Crystal record: TiMo8 (I4/mmm)

The starting structure is a calculated one from the Open Quantum Materials Database.

The geometry is from r2SCAN (our DFT code, 500 eV cutoff) under symmetry constraints. Single-point runs followed with the hybrid HSE06 (our DFT code). Values from PBEsol (our DFT code) and the machine-learned potential PET-OMat-S follow a separate relaxation.

Computing times, on virtual CPUs of a shared Intel Xeon server
Method | k-points | One run
r2SCAN (our DFT code) | 10×10×10 | 2.1 min on 2 CPUs
r2SCAN (VASP) | 10×10×10 | not given
PBEsol (our DFT code) | 10×10×10 | 89 s on 1 CPU
r2SCAN+SOC (our DFT code) | 10×10×10 | 78 s on 12 CPUs
HSE06 (our DFT code) | 10×10×10 | 2 min on 16 CPUs
HISS (our DFT code) | 10×10×10 | 1.8 min on 16 CPUs
PET-OMat-S | n/a | under 1 s on 1 CPU
One run is the wall time to compute the 9-atom cell from scratch, at fixed geometry with those k-points, plus any analysis of its bands, orbitals and charges, which differs between methods.

HSE06 tends to make a metal's bands too wide and its moments too large, so a GGA is often nearer to measurement. The density of states is a broadened average over interpolated bands, and can be 20% or more from the value at the Fermi level itself.

Property | r2SCAN | HSE06 | PBEsol | PET-OMat-S
Formation energy (eV/atom) | −0.086 | n/a | −0.089 | −0.084
Volume per atom (Å³) | 15.64 | n/a | 15.30 | 15.78
Bulk modulus (GPa) | n/a | n/a | 259 | 233
Density of states at E_F (states/eV per atom) | 0.49 | 0.38 | 0.53 | n/a
Shear modulus (GPa) | n/a | n/a | 115 | 98
Debye temperature from elasticity (K) | n/a | n/a | 458 | 425
Highest phonon at Γ (cm⁻¹) | n/a | n/a | 284 | 269

It has no band gap in r2SCAN, and the states at the Fermi level are mainly Mo d. It has none in HSE06 or HISS either.

At 0 K, PBEsol finds no imaginary vibration at the zone centre.

The crystal is tetragonal, I4/mmm (No. 139), with a = 9.453 Å, c = 3.149 Å. Its sites are Ti 2a (0, 0, 0); Mo 8h (0.331, 0.331, 0), 8i (0, 0.333, 0).